Relaxed structures from a DFT study of interstitial Zn in GeSe2 (I-42d)

They can include metastable forms and reference structures, such as a clean host or a free molecule. Learned potentials proposed many of the starting structures, and made any amorphous part.

A periodic cell (Ge16Se32Zn, charge +2), relaxed in r2SCAN+rVV10:
49
Lattice="-11.5864 0 0 0 -11.5864 0 -5.7932 -5.7932 9.6418" pbc="T T T"
Ge -5.795 -11.579 0.04
Ge -11.567 -5.792 0.05
Se -10.183 -10.174 1.21
Se -4.315 -10.146 1.187
Se -7.205 -7.213 1.201
Se -1.469 -7.223 1.19
Se -10.16 -4.28 1.195
Se -7.202 -1.507 1.179
Se -4.325 -4.427 1.36
Se -1.467 -1.385 1.359
Ge -11.592 -8.666 2.396
Ge -5.787 -8.711 2.389
Ge -11.593 -2.953 2.511
Ge -5.776 -2.84 2.501
Se -10.154 -13.042 3.636
Se -7.26 -10.155 3.553
Se -13.012 -10.101 3.623
Se -4.361 -7.279 3.617
Se -10.121 -7.226 3.565
Se -7.226 -4.331 3.619
Se -4.307 -13.006 3.673
Se -13.063 -4.377 3.677
Ge -8.681 -8.686 4.745
Ge -2.902 -8.694 4.823
Ge -8.686 -2.896 4.817
Ge -14.475 -14.479 4.895
Se -7.241 -13.024 6.005
Se -4.319 -10.172 6.012
Se -10.162 -10.1 5.964
Se -7.204 -7.269 5.964
Se -13.077 -7.235 6.033
Se -10.135 -4.36 5.994
Se -13.011 -13.05 6.08
Se -4.358 -4.325 6.074
Ge -8.738 -11.578 7.123
Ge -8.634 -5.797 7.118
Ge -14.458 -11.58 7.242
Ge -14.509 -5.797 7.25
Se -7.163 -10.131 8.281
Se -10.208 -7.249 8.275
Se -12.999 -15.967 8.425
Se -7.305 -15.963 8.449
Se -15.952 -12.997 8.437
Se -10.07 -13 8.446
Se -13.015 -10.115 8.445
Se -15.948 -7.261 8.456
Ge -11.584 -11.597 9.594
Zn -8.69 -8.695 9.635
Ge -5.802 -5.784 9.6

A periodic cell (Ge16Se32Zn), relaxed in r2SCAN+rVV10:
49
Lattice="-11.5864 0 0 0 -11.5864 0 -5.7932 -5.7932 9.6418" pbc="T T T"
Ge -11.293 -5.858 0.078
Ge -11.63 -0.062 0.084
Se -4.472 -4.371 1.008
Se -7.197 -1.471 1.005
Se -1.302 -7.317 1.075
Se -10.145 -10.165 1.203
Se -4.353 -10.139 1.162
Se -7.254 -7.259 1.166
Zn -1.454 -3.681 1.22
Se -10.352 -4.171 1.382
Se -1.447 -1.277 1.595
Ge -5.827 -2.898 2.285
Ge -11.534 -8.693 2.442
Ge -5.798 -8.699 2.381
Se -13.551 -4.762 3.382
Ge -11.51 -2.571 3.362
Se -9.567 -12.681 3.529
Se -7.263 -10.16 3.549
Se -4.321 -7.204 3.477
Se -4.383 -13.12 3.552
Se -10.112 -7.226 3.637
Se -7.193 -4.295 3.593
Se -12.992 -10.08 3.674
Ge -3.08 -3.173 4.678
Ge -8.476 -14.298 4.825
Ge -8.631 -8.679 4.798
Ge -2.941 -8.639 4.765
Se -13.08 -13.269 5.761
Se -4.35 -10.232 5.831
Se -7.166 -7.213 5.947
Se -9.994 -4.222 5.926
Se -10.047 -10.055 6.118
Se -13.145 -7.262 6.099
Se -4.48 -4.367 6.17
Se -7.078 -13.013 6.266
Ge -14.45 -11.684 6.991
Ge -8.618 -5.751 7.14
Ge -8.659 -11.572 7.282
Ge -14.582 -5.814 7.304
Se -13.05 -10.222 8.197
Se -10.103 -7.197 8.283
Se -13.052 -15.94 8.396
Se -15.746 -13.086 8.375
Se -10.114 -13.058 8.402
Se -7.209 -15.966 8.473
Se -7.04 -10.2 8.492
Se -15.946 -7.303 8.569
Ge -11.682 -11.653 9.492
Ge -11.533 -5.777 9.53

A periodic cell (Ge16Se32Zn, charge +1, atomic moments summing to 0.6 μB), relaxed in r2SCAN+rVV10:
49
Lattice="-11.5864 0 0 0 -11.5864 0 -5.7932 -5.7932 9.6418" pbc="T T T"
Ge -11.578 -5.757 0.037
Ge -5.789 -0.042 0.03
Ge -11.491 -11.505 0.122
Se -9.967 -9.865 1.106
Se -4.341 -10.188 1.196
Se -7.304 -7.334 1.153
Se -1.44 -7.184 1.209
Se -10.184 -4.277 1.214
Se -7.219 -1.508 1.2
Se -4.343 -4.423 1.359
Se -1.6 -1.497 1.361
Ge -5.833 -8.745 2.376
Ge -11.497 -8.611 2.366
Ge -11.677 -2.954 2.491
Ge -5.775 -2.845 2.506
Se -12.964 -10.098 3.506
Se -4.368 -7.295 3.547
Se -10.179 -13.056 3.585
Se -7.243 -10.164 3.64
Se -7.242 -4.337 3.602
Se -4.36 -13.024 3.746
Se -10.124 -7.18 3.66
Se -13.038 -4.385 3.774
Ge -2.86 -8.7 4.729
Ge -8.684 -8.677 4.786
Ge -8.717 -2.904 4.796
Ge -14.49 -14.492 4.928
Se -13.039 -7.259 5.95
Se -7.277 -13.042 5.997
Se -10.18 -10.105 5.985
Se -4.295 -10.121 5.957
Se -7.199 -7.272 6.009
Se -10.115 -4.364 6.029
Se -13.023 -13.03 6.084
Se -4.36 -4.351 6.097
Ge -8.786 -11.617 7.132
Ge -14.457 -11.523 7.214
Ge -14.501 -5.867 7.211
Ge -8.572 -5.751 7.179
Se -7.199 -10.152 8.254
Se -10.177 -7.251 8.265
Se -12.967 -16.04 8.371
Se -15.975 -12.928 8.379
Se -7.232 -15.927 8.462
Se -10.101 -13.031 8.465
Se -13.021 -10.112 8.464
Se -15.918 -7.235 8.473
Ge -11.641 -11.642 9.64
Zn -8.721 -8.756 9.634

A periodic cell (Ge16Se32Zn), relaxed in r2SCAN+rVV10:
49
Lattice="-11.5864 0 0 0 -11.5864 0 -5.7932 -5.7932 9.6418" pbc="T T T"
Ge -5.949 -5.928 0.234
Ge -11.434 -11.431 0.299
Se -9.733 -9.686 1.095
Se -7.628 -7.649 1.074
Se -4.443 -10.191 1.203
Se -1.341 -7.188 1.21
Se -10.175 -4.266 1.209
Se -7.213 -1.522 1.189
Se -4.258 -4.33 1.321
Se -1.584 -1.494 1.323
Ge -6.012 -8.806 2.37
Ge -11.351 -8.556 2.381
Ge -11.692 -2.955 2.482
Ge -5.714 -2.835 2.472
Se -12.899 -10.076 3.396
Se -4.447 -7.316 3.413
Se -7.21 -4.341 3.539
Se -10.168 -13.054 3.553
Se -4.371 -12.994 3.774
Se -7.237 -10.227 3.814
Se -10.138 -7.137 3.829
Se -13.013 -4.399 3.799
Ge -2.878 -8.697 4.587
Ge -8.69 -2.908 4.752
Ge -14.49 -14.489 4.909
Ge -8.681 -8.683 4.873
Se -4.24 -10.132 5.879
Se -13.13 -7.241 5.868
Se -7.287 -13.05 5.979
Se -10.069 -4.354 6.018
Se -13.022 -13.045 6.082
Se -10.185 -10.108 6.059
Se -7.179 -7.263 6.064
Se -4.374 -4.323 6.098
Ge -8.834 -11.685 7.186
Ge -14.402 -11.48 7.207
Ge -14.58 -5.904 7.208
Ge -8.525 -5.702 7.223
Se -7.202 -10.166 8.203
Se -10.168 -7.233 8.213
Se -12.961 -16.087 8.264
Se -15.989 -12.892 8.289
Se -12.992 -10.133 8.5
Se -15.967 -7.222 8.534
Se -7.229 -15.904 8.558
Se -10.123 -13.036 8.56
Ge -17.35 -11.518 9.633
Zn -8.691 -8.719 9.569
Ge -11.606 -5.861 9.623

A periodic cell (Ge16Se32Zn, charge +2), relaxed in HSE06:
49
Lattice="-11.5864 0 0 0 -11.5864 0 -5.7932 -5.7932 9.6418" pbc="T T T"
Ge -5.796 -11.589 0.046
Ge -11.577 -5.783 0.053
Se -10.202 -10.178 1.211
Se -4.326 -10.159 1.191
Se -7.18 -7.21 1.2
Se -1.458 -7.219 1.194
Se -10.167 -4.285 1.194
Se -7.197 -1.509 1.187
Se -4.338 -4.423 1.363
Se -1.448 -1.386 1.363
Ge -11.601 -8.671 2.395
Ge -5.778 -8.709 2.387
Ge -11.59 -2.954 2.508
Ge -5.779 -2.843 2.502
Se -10.151 -13.051 3.626
Se -13.017 -10.091 3.627
Se -7.255 -10.133 3.554
Se -4.356 -7.282 3.611
Se -10.123 -7.242 3.553
Se -7.227 -4.318 3.625
Se -4.297 -13.024 3.659
Se -13.068 -4.353 3.673
Ge -8.687 -8.686 4.742
Ge -8.69 -14.48 4.817
Ge -2.903 -8.69 4.825
Ge -14.482 -14.482 4.902
Se -7.254 -13.029 6.008
Se -4.31 -10.166 6.014
Se -10.144 -10.096 5.976
Se -7.22 -7.282 5.972
Se -13.078 -7.239 6.034
Se -10.117 -4.361 6
Se -13.027 -13.053 6.083
Se -4.35 -4.332 6.078
Ge -8.737 -11.581 7.126
Ge -8.633 -5.801 7.122
Ge -14.461 -11.575 7.24
Ge -14.506 -5.804 7.244
Se -7.165 -10.142 8.273
Se -10.209 -7.233 8.272
Se -12.997 -15.991 8.424
Se -7.302 -15.969 8.441
Se -15.954 -12.97 8.443
Se -10.071 -12.99 8.448
Se -13.01 -10.126 8.436
Se -15.951 -7.244 8.454
Ge -11.578 -11.59 9.59
Zn -8.688 -8.692 9.633
Ge -5.81 -5.784 9.595

A periodic cell (Ge16Se32Zn, charge +1, net moment 1 μB), relaxed in HSE06:
49
Lattice="-11.5864 0 0 0 -11.5864 0 -5.7932 -5.7932 9.6418" pbc="T T T"
Ge -11.579 -5.766 0.024
Zn -2.939 -2.973 0.008
Ge -5.787 -0.04 0.031
Ge -11.485 -11.494 0.137
Se -9.978 -9.818 1.079
Se -4.355 -10.185 1.206
Se -7.252 -7.301 1.158
Se -1.423 -7.175 1.221
Se -10.219 -4.269 1.199
Se -7.207 -1.518 1.188
Se -4.388 -4.461 1.367
Se -1.611 -1.508 1.396
Ge -5.808 -8.728 2.387
Ge -11.485 -8.599 2.369
Ge -11.701 -2.97 2.494
Ge -5.802 -2.863 2.508
Se -12.946 -10.094 3.49
Se -10.201 -13.084 3.584
Se -7.235 -10.134 3.63
Se -4.336 -7.304 3.554
Se -7.262 -4.336 3.61
Se -4.368 -13.063 3.735
Se -10.129 -7.179 3.682
Se -13.048 -4.403 3.773
Ge -14.417 -8.706 4.72
Ge -8.676 -8.663 4.785
Ge -8.731 -2.905 4.791
Ge -14.494 -14.513 4.918
Se -4.267 -10.124 5.938
Se -7.309 -13.02 5.971
Se -10.161 -10.091 5.976
Se -13.054 -7.251 5.954
Se -7.214 -7.284 6.035
Se -10.099 -4.377 6.029
Se -13.05 -13.037 6.066
Se -4.347 -4.342 6.118
Ge -8.779 -11.597 7.128
Ge -14.466 -11.539 7.204
Ge -14.495 -5.858 7.225
Ge -8.567 -5.748 7.196
Se -7.195 -10.163 8.25
Se -10.179 -7.234 8.266
Se -12.961 -16.041 8.378
Se -15.976 -12.934 8.366
Se -7.228 -15.927 8.46
Se -10.087 -13.016 8.466
Se -13.028 -10.136 8.462
Se -15.901 -7.217 8.488
Ge -11.628 -11.638 9.609

A periodic cell (Ge16Se32Zn), relaxed in HSE06:
49
Lattice="-11.5864 0 0 0 -11.5864 0 -5.7932 -5.7932 9.6418" pbc="T T T"
Ge -11.299 -5.867 0.075
Ge -11.616 -0.056 0.084
Se -4.482 -4.374 1.025
Se -7.205 -1.463 1.012
Se -1.289 -7.316 1.091
Se -10.143 -10.176 1.219
Se -4.367 -10.151 1.167
Se -7.252 -7.263 1.166
Zn -1.461 -3.673 1.214
Se -10.377 -4.18 1.375
Se -1.396 -1.262 1.626
Ge -5.839 -2.897 2.285
Ge -11.526 -8.7 2.443
Ge -5.799 -8.701 2.371
Se -13.575 -4.748 3.367
Ge -11.497 -2.575 3.366
Se -4.385 -13.133 3.54
Se -9.55 -12.691 3.51
Se -4.313 -7.232 3.476
Se -7.269 -10.138 3.552
Se -10.107 -7.233 3.632
Se -7.192 -4.28 3.609
Se -12.997 -10.073 3.665
Ge -3.085 -3.167 4.673
Ge -8.477 -14.295 4.832
Ge -8.638 -8.671 4.803
Ge -2.939 -8.654 4.772
Se -13.092 -13.28 5.759
Se -4.337 -10.25 5.83
Se -9.988 -4.209 5.932
Se -7.19 -7.203 5.951
Se -10.033 -10.056 6.125
Se -13.159 -7.267 6.102
Se -4.479 -4.354 6.172
Se -7.086 -13.018 6.273
Ge -14.436 -11.692 6.98
Ge -8.626 -5.739 7.143
Ge -8.655 -11.575 7.284
Ge -14.584 -5.806 7.291
Se -13.023 -10.242 8.174
Se -10.122 -7.171 8.273
Se -13.055 -15.948 8.382
Se -15.747 -13.073 8.361
Se -10.11 -13.043 8.412
Se -7.198 -15.977 8.47
Se -7.038 -10.222 8.489
Se -15.94 -7.284 8.559
Ge -11.677 -11.654 9.5
Ge -11.553 -5.775 9.534

A periodic cell (Ge16Se32Zn, charge +1, net moment 1 μB), relaxed in HSE06:
49
Lattice="-11.5864 0 0 0 -11.5864 0 -5.7932 -5.7932 9.6418" pbc="T T T"
Ge -11.578 -5.784 0.034
Ge -5.896 -11.574 0.087
Se -10.216 -10.182 1.187
Se -4.356 -10.154 1.176
Se -7.105 -7.193 1.194
Se -1.457 -7.21 1.2
Se -10.187 -4.283 1.194
Se -4.072 -4.657 1.323
Se -1.459 -1.403 1.321
Se -7.366 -1.296 1.299
Ge -11.597 -8.671 2.386
Ge -5.764 -8.71 2.41
Ge -5.795 -2.862 2.367
Ge -11.606 -2.94 2.505
Se -10.112 -7.236 3.534
Se -10.168 -13.062 3.646
Se -13.017 -10.099 3.611
Se -7.248 -10.127 3.584
Se -7.281 -4.338 3.603
Se -4.35 -12.985 3.691
Se -4.354 -7.291 3.662
Se -13.085 -4.312 3.694
Ge -8.689 -8.676 4.747
Ge -14.456 -8.688 4.841
Ge -8.703 -2.948 4.801
Ge -2.936 -14.406 4.883
Se -7.257 -13.036 5.933
Se -10.131 -10.106 5.969
Se -7.268 -7.259 6.008
Se -13.063 -7.216 6.039
Se -10.165 -4.355 6.05
Se -4.349 -4.329 6.036
Se -13.022 -13.064 6.127
Se -4.247 -10.143 6.083
Ge -8.721 -11.62 7.093
Ge -14.506 -5.772 7.231
Ge -8.7 -5.805 7.17
Ge -14.397 -11.557 7.306
Se -7.137 -10.169 8.214
Se -10.101 -13.074 8.301
Se -10.246 -7.245 8.345
Se -12.995 -15.946 8.38
Se -15.968 -7.233 8.405
Se -7.332 -15.964 8.451
Se -15.915 -12.969 8.469
Se -12.934 -10.135 8.523
Ge -11.428 -11.617 9.595
Zn -8.698 -8.775 9.614
Ge -5.824 -5.79 9.569

A periodic cell (Ge16Se32Zn), relaxed in HSE06:
49
Lattice="-11.5864 0 0 0 -11.5864 0 -5.7932 -5.7932 9.6418" pbc="T T T"
Ge -5.953 -5.949 0.227
Ge -11.423 -11.404 0.309
Se -9.722 -9.653 1.087
Se -7.616 -7.66 1.071
Se -4.451 -10.185 1.198
Se -1.337 -7.199 1.204
Se -10.201 -4.255 1.191
Se -7.193 -1.534 1.173
Se -4.296 -4.352 1.322
Se -1.56 -1.486 1.321
Ge -6.007 -8.812 2.372
Ge -11.348 -8.549 2.375
Ge -11.692 -2.955 2.485
Ge -5.721 -2.84 2.474
Se -12.902 -10.059 3.377
Se -4.435 -7.33 3.395
Se -7.213 -4.332 3.541
Se -10.168 -13.068 3.552
Se -4.374 -13.012 3.774
Se -7.238 -10.207 3.823
Se -10.142 -7.15 3.837
Se -13.016 -4.382 3.802
Ge -2.873 -8.697 4.58
Ge -8.69 -2.909 4.745
Ge -14.492 -14.489 4.916
Ge -8.688 -8.681 4.884
Se -13.137 -7.225 5.849
Se -4.226 -10.151 5.858
Se -7.309 -13.025 5.96
Se -10.051 -4.373 6.004
Se -13.032 -13.053 6.086
Se -10.179 -10.091 6.08
Se -7.189 -7.29 6.089
Se -4.359 -4.319 6.111
Ge -8.826 -11.668 7.193
Ge -14.415 -11.497 7.207
Ge -14.561 -5.895 7.21
Ge -8.527 -5.716 7.224
Se -7.201 -10.17 8.204
Se -10.173 -7.218 8.209
Se -12.96 -16.082 8.272
Se -15.989 -12.896 8.302
Se -12.999 -10.166 8.506
Se -7.239 -15.922 8.564
Se -10.107 -13.023 8.572
Se -15.956 -7.186 8.55
Ge -17.36 -11.524 9.63
Zn -8.702 -8.721 9.582
Ge -11.605 -5.857 9.62

A periodic cell (Ge16Se32Zn, charge +2), relaxed in DD-RSH-CAM:
49
Lattice="-11.5864 0 0 0 -11.5864 0 -5.7932 -5.7932 9.6418" pbc="T T T"
Ge -5.8 -11.587 0.044
Ge -11.571 -5.784 0.052
Se -10.213 -10.176 1.213
Se -4.337 -10.156 1.191
Se -7.17 -7.213 1.198
Se -1.448 -7.221 1.192
Se -10.166 -4.287 1.195
Se -7.195 -1.507 1.187
Se -4.357 -4.427 1.369
Se -1.433 -1.38 1.371
Ge -11.603 -8.67 2.403
Ge -5.778 -8.709 2.395
Ge -11.584 -2.954 2.508
Ge -5.785 -2.842 2.507
Se -10.15 -13.05 3.624
Se -13.017 -10.094 3.629
Se -7.255 -10.136 3.553
Se -4.357 -7.282 3.614
Se -10.123 -7.239 3.55
Se -7.229 -4.319 3.626
Se -4.294 -13.032 3.658
Se -13.069 -4.344 3.671
Ge -8.687 -8.685 4.732
Ge -2.902 -8.689 4.821
Ge -8.69 -2.892 4.81
Ge -14.483 -14.483 4.907
Se -7.265 -13.032 6.011
Se -4.304 -10.166 6.01
Se -10.132 -10.094 5.976
Se -7.232 -7.284 5.972
Se -13.082 -7.242 6.034
Se -10.104 -4.36 6.001
Se -13.03 -13.052 6.084
Se -4.352 -4.331 6.08
Ge -8.741 -11.585 7.131
Ge -8.629 -5.798 7.128
Ge -14.461 -11.574 7.238
Ge -14.507 -5.804 7.239
Se -7.158 -10.156 8.267
Se -10.217 -7.222 8.265
Se -12.999 -15.996 8.42
Se -7.301 -15.961 8.442
Se -15.95 -12.967 8.442
Se -10.072 -12.999 8.45
Se -13.012 -10.132 8.438
Se -15.948 -7.236 8.456
Ge -11.577 -11.594 9.585
Zn -8.688 -8.691 9.634
Ge -5.811 -5.781 9.591

A periodic cell (Ge16Se32Zn, charge +1, net moment 1 μB), relaxed in DD-RSH-CAM:
49
Lattice="-11.5864 0 0 0 -11.5864 0 -5.7932 -5.7932 9.6418" pbc="T T T"
Ge -11.577 -5.771 0.022
Zn -2.938 -2.974 0.005
Ge -5.795 -0.033 0.031
Ge -11.48 -11.486 0.139
Se -9.976 -9.804 1.072
Se -4.357 -10.185 1.206
Se -7.248 -7.306 1.159
Se -1.417 -7.176 1.225
Se -10.219 -4.269 1.192
Se -7.206 -1.519 1.186
Se -4.403 -4.476 1.37
Se -1.599 -1.503 1.404
Ge -5.803 -8.729 2.39
Ge -11.483 -8.599 2.373
Ge -11.7 -2.973 2.492
Ge -5.808 -2.869 2.507
Se -12.946 -10.09 3.491
Se -10.202 -13.085 3.579
Se -7.235 -10.126 3.633
Se -4.333 -7.303 3.553
Se -7.27 -4.333 3.611
Se -4.369 -13.069 3.726
Se -10.132 -7.177 3.688
Se -13.048 -4.402 3.774
Ge -14.416 -8.704 4.72
Ge -8.679 -8.659 4.789
Ge -8.738 -2.905 4.789
Ge -14.497 -14.515 4.915
Se -4.261 -10.125 5.938
Se -7.311 -13.025 5.965
Se -10.152 -10.093 5.985
Se -7.217 -7.287 6.043
Se -13.054 -7.25 5.956
Se -10.094 -4.376 6.032
Se -13.05 -13.038 6.057
Se -4.344 -4.344 6.118
Ge -8.772 -11.603 7.129
Ge -14.464 -11.543 7.201
Ge -14.496 -5.86 7.227
Ge -8.568 -5.747 7.201
Se -7.182 -10.174 8.239
Se -10.192 -7.219 8.262
Se -12.972 -16.036 8.38
Se -15.968 -12.934 8.37
Se -7.227 -15.924 8.46
Se -10.089 -13.015 8.468
Se -13.029 -10.139 8.459
Se -15.902 -7.212 8.494
Ge -11.634 -11.642 9.606

A periodic cell (Ge16Se32Zn), relaxed in DD-RSH-CAM:
49
Lattice="-11.5864 0 0 0 -11.5864 0 -5.7932 -5.7932 9.6418" pbc="T T T"
Ge -11.615 -11.638 0.099
Ge -11.298 -5.869 0.069
Se -4.487 -4.375 1.026
Se -7.207 -1.468 1.006
Se -1.29 -7.318 1.077
Se -10.139 -10.166 1.217
Se -4.373 -10.151 1.167
Se -7.243 -7.262 1.161
Zn -1.488 -3.683 1.205
Se -10.383 -4.182 1.367
Se -1.393 -1.257 1.633
Ge -5.837 -2.89 2.28
Ge -11.528 -8.693 2.434
Ge -5.798 -8.7 2.372
Se -13.577 -4.747 3.39
Ge -11.493 -2.573 3.362
Se -4.388 -13.137 3.544
Se -9.547 -12.7 3.514
Se -4.316 -7.235 3.48
Se -7.266 -10.127 3.558
Se -10.11 -7.25 3.642
Se -7.187 -4.27 3.603
Se -12.995 -10.057 3.663
Ge -3.088 -3.166 4.68
Ge -8.478 -14.302 4.833
Ge -8.633 -8.67 4.814
Ge -2.94 -8.651 4.773
Se -13.094 -13.278 5.756
Se -4.33 -10.249 5.831
Se -9.992 -4.207 5.934
Se -7.187 -7.199 5.956
Se -10.034 -10.061 6.118
Se -13.162 -7.265 6.099
Se -4.48 -4.353 6.173
Se -7.089 -13.024 6.265
Ge -14.436 -11.693 6.978
Ge -8.626 -5.736 7.141
Ge -8.65 -11.576 7.268
Ge -14.589 -5.808 7.283
Se -13.023 -10.253 8.177
Se -10.117 -7.16 8.278
Se -13.061 -15.964 8.386
Se -15.735 -13.068 8.371
Se -10.097 -13.034 8.414
Se -7.202 -15.988 8.481
Se -7.033 -10.236 8.468
Se -15.943 -7.27 8.566
Ge -11.671 -11.656 9.497
Ge -11.554 -5.778 9.538

A periodic cell (Ge16Se32Zn, charge +1, net moment 1 μB), relaxed in DD-RSH-CAM:
49
Lattice="-11.5864 0 0 0 -11.5864 0 -5.7932 -5.7932 9.6418" pbc="T T T"
Ge -11.57 -5.792 0.034
Ge -5.905 -11.568 0.088
Se -10.216 -10.176 1.189
Se -4.363 -10.154 1.176
Se -7.106 -7.202 1.195
Se -1.454 -7.209 1.199
Se -10.194 -4.283 1.196
Se -4.084 -4.671 1.325
Se -1.44 -1.393 1.325
Se -7.371 -1.29 1.302
Ge -11.597 -8.669 2.385
Ge -5.764 -8.71 2.413
Ge -5.799 -2.86 2.358
Ge -11.602 -2.936 2.51
Se -10.113 -7.241 3.537
Se -10.163 -13.064 3.648
Se -13.016 -10.094 3.609
Se -7.247 -10.125 3.585
Se -7.278 -4.328 3.605
Se -4.354 -12.998 3.691
Se -4.353 -7.296 3.663
Se -13.083 -4.308 3.692
Ge -8.687 -8.677 4.747
Ge -14.456 -8.689 4.841
Ge -8.704 -2.948 4.805
Ge -14.519 -14.408 4.884
Se -7.256 -13.039 5.932
Se -10.125 -10.106 5.971
Se -7.274 -7.259 6.01
Se -13.068 -7.216 6.038
Se -10.168 -4.351 6.047
Se -4.344 -4.329 6.036
Se -13.024 -13.064 6.128
Se -4.244 -10.141 6.083
Ge -8.72 -11.627 7.088
Ge -14.506 -5.772 7.231
Ge -8.702 -5.798 7.164
Ge -14.397 -11.556 7.304
Se -7.131 -10.191 8.213
Se -10.102 -13.071 8.299
Se -10.255 -7.221 8.338
Se -7.331 -15.968 8.45
Se -13.001 -15.946 8.38
Se -15.967 -7.229 8.406
Se -15.907 -12.971 8.467
Se -12.933 -10.142 8.524
Ge -11.434 -11.626 9.596
Zn -8.7 -8.772 9.613
Ge -5.817 -5.783 9.568

A periodic cell (Ge16Se32Zn), relaxed in DD-RSH-CAM:
49
Lattice="-11.5864 0 0 0 -11.5864 0 -5.7932 -5.7932 9.6418" pbc="T T T"
Ge -5.952 -5.953 0.228
Ge -11.422 -11.402 0.311
Se -9.729 -9.653 1.085
Se -7.609 -7.66 1.07
Se -4.456 -10.187 1.196
Se -1.336 -7.198 1.201
Se -10.206 -4.255 1.191
Se -7.189 -1.533 1.172
Se -4.309 -4.355 1.331
Se -1.549 -1.484 1.33
Ge -6.004 -8.81 2.37
Ge -11.351 -8.549 2.372
Ge -11.687 -2.953 2.489
Ge -5.726 -2.84 2.479
Se -12.904 -10.052 3.377
Se -4.433 -7.337 3.396
Se -7.214 -4.333 3.543
Se -10.166 -13.069 3.556
Se -4.374 -13.02 3.777
Se -7.238 -10.197 3.821
Se -10.143 -7.16 3.836
Se -13.014 -4.374 3.804
Ge -2.874 -8.697 4.583
Ge -8.689 -2.909 4.742
Ge -14.491 -14.488 4.919
Ge -8.687 -8.681 4.889
Se -4.225 -10.15 5.858
Se -13.142 -7.225 5.851
Se -7.314 -13.027 5.958
Se -10.05 -4.37 5.998
Se -13.033 -13.052 6.086
Se -10.173 -10.092 6.084
Se -7.194 -7.289 6.095
Se -4.356 -4.32 6.108
Ge -8.823 -11.672 7.191
Ge -14.415 -11.498 7.203
Ge -14.56 -5.892 7.209
Ge -8.531 -5.71 7.217
Se -7.187 -10.192 8.198
Se -10.184 -7.196 8.202
Se -12.97 -16.077 8.275
Se -15.979 -12.898 8.303
Se -13 -10.177 8.508
Se -7.237 -15.929 8.561
Se -10.109 -13.019 8.57
Se -15.955 -7.177 8.552
Ge -17.351 -11.532 9.63
Zn -8.702 -8.722 9.571
Ge -11.614 -5.849 9.618

A periodic cell (Ge16Se32Zn, charge +1, net moment 1 μB), relaxed in HSE06:
49
Lattice="-11.5864 0 0 0 -11.5864 0 -5.7932 -5.7932 9.6418" pbc="T T T"
Ge -11.539 -5.827 0.054
Se -4.35 -10.073 1.179
Se -7.146 -7.17 1.235
Se -1.444 -7.239 1.194
Se -10.17 -4.295 1.2
Se -7.259 -1.436 1.194
Se -10.238 -10.195 1.276
Se -4.361 -4.39 1.365
Se -1.439 -1.41 1.387
Ge -5.73 -8.676 2.415
Ge -5.846 -2.775 2.443
Ge -11.619 -8.679 2.451
Ge -11.587 -2.973 2.533
Se -7.237 -10.137 3.506
Se -4.309 -13.002 3.603
Se -10.129 -7.256 3.593
Se -7.209 -4.318 3.608
Se -10.158 -13.096 3.688
Se -13.041 -10.062 3.709
Se -4.343 -7.228 3.679
Se -13.077 -4.362 3.693
Ge -8.64 -8.705 4.725
Ge -8.681 -2.952 4.844
Ge -2.938 -14.462 4.866
Ge -14.48 -8.617 4.896
Se -10.088 -10.18 5.901
Se -7.154 -7.259 5.856
Se -7.247 -13.083 6.033
Se -13.064 -13.027 6.042
Se -10.08 -4.427 6.05
Se -4.413 -4.323 5.987
Se -4.3 -10.12 6.061
Se -13.098 -7.163 6.14
Ge -8.706 -11.61 7.137
Ge -8.594 -5.918 7.136
Ge -14.464 -11.567 7.254
Ge -14.566 -5.689 7.284
Se -10.073 -7.434 8.159
Se -7.119 -10.186 8.289
Se -10.065 -13.007 8.447
Se -12.993 -10.128 8.434
Se -15.997 -7.217 8.42
Se -7.332 -16.017 8.466
Se -15.908 -13.017 8.458
Se -13.302 -15.793 8.56
Ge -11.639 -17.292 9.536
Ge -11.551 -11.58 9.593
Zn -8.636 -8.721 9.617
Ge -5.822 -5.792 9.623

A periodic cell (Ge16Se32Zn, charge +1, net moment 1 μB), relaxed in DD-RSH-CAM:
49
Lattice="-11.5864 0 0 0 -11.5864 0 -5.7932 -5.7932 9.6418" pbc="T T T"
Ge -11.534 -5.83 0.057
Se -4.357 -10.084 1.174
Se -7.152 -7.181 1.236
Se -1.44 -7.239 1.196
Se -10.162 -4.295 1.194
Se -7.259 -1.435 1.188
Se -10.232 -10.186 1.276
Se -4.372 -4.401 1.368
Se -1.423 -1.397 1.397
Ge -5.731 -8.682 2.41
Ge -5.849 -2.777 2.435
Ge -11.618 -8.678 2.451
Ge -11.577 -2.973 2.526
Se -7.238 -10.131 3.514
Se -4.308 -13.011 3.593
Se -10.129 -7.261 3.6
Se -7.214 -4.308 3.606
Se -10.152 -13.102 3.687
Se -13.046 -10.05 3.711
Se -4.343 -7.239 3.672
Se -13.078 -4.347 3.685
Ge -8.641 -8.705 4.735
Ge -2.942 -14.462 4.867
Ge -14.481 -8.614 4.905
Ge -8.683 -2.953 4.851
Se -10.083 -10.181 5.912
Se -7.156 -7.258 5.863
Se -7.243 -13.088 6.033
Se -13.062 -13.027 6.033
Se -4.418 -4.325 5.98
Se -4.3 -10.12 6.063
Se -13.09 -7.161 6.139
Se -10.082 -4.427 6.054
Ge -8.701 -11.618 7.137
Ge -8.596 -5.915 7.138
Ge -14.463 -11.572 7.247
Ge -14.568 -5.691 7.271
Se -10.079 -7.419 8.163
Se -7.112 -10.199 8.286
Se -12.992 -10.14 8.427
Se -16 -7.205 8.419
Se -7.329 -16.016 8.465
Se -15.898 -13.014 8.465
Se -10.066 -13.002 8.451
Se -13.321 -15.793 8.558
Ge -11.653 -17.285 9.53
Ge -5.818 -17.369 9.628
Ge -11.559 -11.588 9.598
Zn -8.633 -8.72 9.623
